Relaxed structures: Cd4HgS2Se3

In Cd4HgS2Se3, every Cd atom was replaced by Mg or Pb. Each began in the structure of Cd4HgS2Se3, and the atoms and the lattice relaxed within its symmetry.

Cd4HgS2Se3 (R3m), relaxed in HSE06 (our DFT code):
{"group": "R3m", "cell": {"a": 4.275, "c": 52.392}, "sites": [["Cd", "3a", 0, 0, 0.199], ["Cd", "3a", 0, 0, 0.601], ["Cd", "3a", 0, 0, 0.8023], ["Cd", "3a", 0, 0, 0.9978], ["Hg", "3a", 0, 0, 0.3997], ["S", "3a", 0, 0, 0.1503], ["S", "3a", 0, 0, 0.9491], ["Se", "3a", 0, 0, 0.3489], ["Se", "3a", 0, 0, 0.5502], ["Se", "3a", 0, 0, 0.7515]]}

Cd4HgS2Se3 (R3m), relaxed in vdW-DF2 (VASP):
{"group": "R3m", "cell": {"a": 4.433, "c": 54.429}, "sites": [["Cd", "3a", 0, 0, 0.1992], ["Cd", "3a", 0, 0, 0.6008], ["Cd", "3a", 0, 0, 0.803], ["Cd", "3a", 0, 0, 0.9972], ["Hg", "3a", 0, 0, 0.3995], ["S", "3a", 0, 0, 0.1508], ["S", "3a", 0, 0, 0.9487], ["Se", "3a", 0, 0, 0.3483], ["Se", "3a", 0, 0, 0.5503], ["Se", "3a", 0, 0, 0.7523]]}

Cd4HgS2Se3 (R3m), relaxed in r2SCAN+rVV10 (our DFT code):
{"group": "R3m", "cell": {"a": 4.248, "c": 52.067}, "sites": [["Cd", "3a", 0, 0, 0.199], ["Cd", "3a", 0, 0, 0.6011], ["Cd", "3a", 0, 0, 0.8025], ["Cd", "3a", 0, 0, 0.9977], ["Hg", "3a", 0, 0, 0.3996], ["S", "3a", 0, 0, 0.1503], ["S", "3a", 0, 0, 0.9489], ["Se", "3a", 0, 0, 0.3488], ["Se", "3a", 0, 0, 0.5503], ["Se", "3a", 0, 0, 0.7517]]}

Cd4HgS2Se3 (R3m), relaxed in AM05 (SIESTA):
{"group": "R3m", "cell": {"a": 4.261, "c": 52.283}, "sites": [["Cd", "3a", 0, 0, 0.1989], ["Cd", "3a", 0, 0, 0.6011], ["Cd", "3a", 0, 0, 0.8027], ["Cd", "3a", 0, 0, 0.9973], ["Hg", "3a", 0, 0, 0.3998], ["S", "3a", 0, 0, 0.1504], ["S", "3a", 0, 0, 0.9489], ["Se", "3a", 0, 0, 0.3489], ["Se", "3a", 0, 0, 0.5503], ["Se", "3a", 0, 0, 0.7518]]}

Mg4HgS2Se3 (R3m), relaxed in PBEsol (our DFT code):
{"group": "R3m", "cell": {"a": 4.152, "c": 50.649}, "sites": [["Hg", "3a", 0, 0, 0.601], ["Mg", "3a", 0, 0, 0.0031], ["Mg", "3a", 0, 0, 0.1962], ["Mg", "3a", 0, 0, 0.3989], ["Mg", "3a", 0, 0, 0.8006], ["S", "3a", 0, 0, 0.0516], ["S", "3a", 0, 0, 0.849], ["Se", "3a", 0, 0, 0.247], ["Se", "3a", 0, 0, 0.4497], ["Se", "3a", 0, 0, 0.6529]]}

Mg4HgS2Se3 (R3m), relaxed in r2SCAN (our DFT code):
{"group": "R3m", "cell": {"a": 4.159, "c": 50.932}, "sites": [["Hg", "3a", 0, 0, 0.6013], ["Mg", "3a", 0, 0, 0.0033], ["Mg", "3a", 0, 0, 0.1961], ["Mg", "3a", 0, 0, 0.3991], ["Mg", "3a", 0, 0, 0.8005], ["S", "3a", 0, 0, 0.0516], ["S", "3a", 0, 0, 0.8486], ["Se", "3a", 0, 0, 0.2466], ["Se", "3a", 0, 0, 0.4497], ["Se", "3a", 0, 0, 0.6533]]}

Mg4HgS2Se3 (R3m), relaxed in r2SCAN+rVV10 (our DFT code):
{"group": "R3m", "cell": {"a": 4.143, "c": 50.762}, "sites": [["Hg", "3a", 0, 0, 0.3987], ["Mg", "3a", 0, 0, 0.1995], ["Mg", "3a", 0, 0, 0.6009], ["Mg", "3a", 0, 0, 0.8039], ["Mg", "3a", 0, 0, 0.9967], ["S", "3a", 0, 0, 0.1513], ["S", "3a", 0, 0, 0.9485], ["Se", "3a", 0, 0, 0.3468], ["Se", "3a", 0, 0, 0.5503], ["Se", "3a", 0, 0, 0.7534]]}

Mg4HgS2Se3 (R3m), relaxed in AM05 (SIESTA):
{"group": "R3m", "cell": {"a": 4.19, "c": 51.147}, "sites": [["Hg", "3a", 0, 0, 0.6009], ["Mg", "3a", 0, 0, 0.0031], ["Mg", "3a", 0, 0, 0.1963], ["Mg", "3a", 0, 0, 0.3989], ["Mg", "3a", 0, 0, 0.8006], ["S", "3a", 0, 0, 0.0515], ["S", "3a", 0, 0, 0.849], ["Se", "3a", 0, 0, 0.2471], ["Se", "3a", 0, 0, 0.4497], ["Se", "3a", 0, 0, 0.6529]]}

Pb4HgS2Se3 (R3m), unstable to distortion according to a learned potential, relaxed in PBEsol (our DFT code):
{"group": "R3m", "cell": {"a": 4.265, "c": 64.977}, "sites": [["Hg", "3a", 0, 0, 0.3993], ["Pb", "3a", 0, 0, 0.0014], ["Pb", "3a", 0, 0, 0.1961], ["Pb", "3a", 0, 0, 0.6007], ["Pb", "3a", 0, 0, 0.7955], ["S", "3a", 0, 0, 0.1486], ["S", "3a", 0, 0, 0.9536], ["Se", "3a", 0, 0, 0.3569], ["Se", "3a", 0, 0, 0.552], ["Se", "3a", 0, 0, 0.7459]]}

Pb4HgS2Se3 (R3m), unstable to distortion according to a learned potential, relaxed in r2SCAN (our DFT code):
{"group": "R3m", "cell": {"a": 4.265, "c": 67.183}, "sites": [["Hg", "3a", 0, 0, 0.3992], ["Pb", "3a", 0, 0, 0.002], ["Pb", "3a", 0, 0, 0.1964], ["Pb", "3a", 0, 0, 0.601], ["Pb", "3a", 0, 0, 0.7955], ["S", "3a", 0, 0, 0.1482], ["S", "3a", 0, 0, 0.9536], ["Se", "3a", 0, 0, 0.357], ["Se", "3a", 0, 0, 0.5517], ["Se", "3a", 0, 0, 0.7454]]}

Pb4HgS2Se3 (R3m), unstable to distortion according to a learned potential, relaxed in vdW-DF2 (VASP):
{"group": "R3m", "cell": {"a": 4.542, "c": 65.735}, "sites": [["Hg", "3a", 0, 0, 0.6002], ["Pb", "3a", 0, 0, 0.2033], ["Pb", "3a", 0, 0, 0.3992], ["Pb", "3a", 0, 0, 0.8036], ["Pb", "3a", 0, 0, 0.9992], ["S", "3a", 0, 0, 0.0472], ["S", "3a", 0, 0, 0.8514], ["Se", "3a", 0, 0, 0.2531], ["Se", "3a", 0, 0, 0.4483], ["Se", "3a", 0, 0, 0.6445]]}

Pb4HgS2Se3 (R3m), unstable to distortion according to a learned potential, relaxed in r2SCAN+rVV10 (our DFT code):
{"group": "R3m", "cell": {"a": 4.22, "c": 66.75}, "sites": [["Hg", "3a", 0, 0, 0.3989], ["Pb", "3a", 0, 0, 0.0017], ["Pb", "3a", 0, 0, 0.1961], ["Pb", "3a", 0, 0, 0.6007], ["Pb", "3a", 0, 0, 0.7953], ["S", "3a", 0, 0, 0.1485], ["S", "3a", 0, 0, 0.9538], ["Se", "3a", 0, 0, 0.3572], ["Se", "3a", 0, 0, 0.552], ["Se", "3a", 0, 0, 0.7458]]}

Pb4HgS2Se3 (R3m), unstable to distortion according to a learned potential, relaxed in AM05 (SIESTA):
{"group": "R3m", "cell": {"a": 4.368, "c": 64.255}, "sites": [["Hg", "3a", 0, 0, 0.6003], ["Pb", "3a", 0, 0, 0.2043], ["Pb", "3a", 0, 0, 0.3991], ["Pb", "3a", 0, 0, 0.8039], ["Pb", "3a", 0, 0, 0.9985], ["S", "3a", 0, 0, 0.0465], ["S", "3a", 0, 0, 0.8517], ["Se", "3a", 0, 0, 0.2541], ["Se", "3a", 0, 0, 0.4482], ["Se", "3a", 0, 0, 0.6433]]}
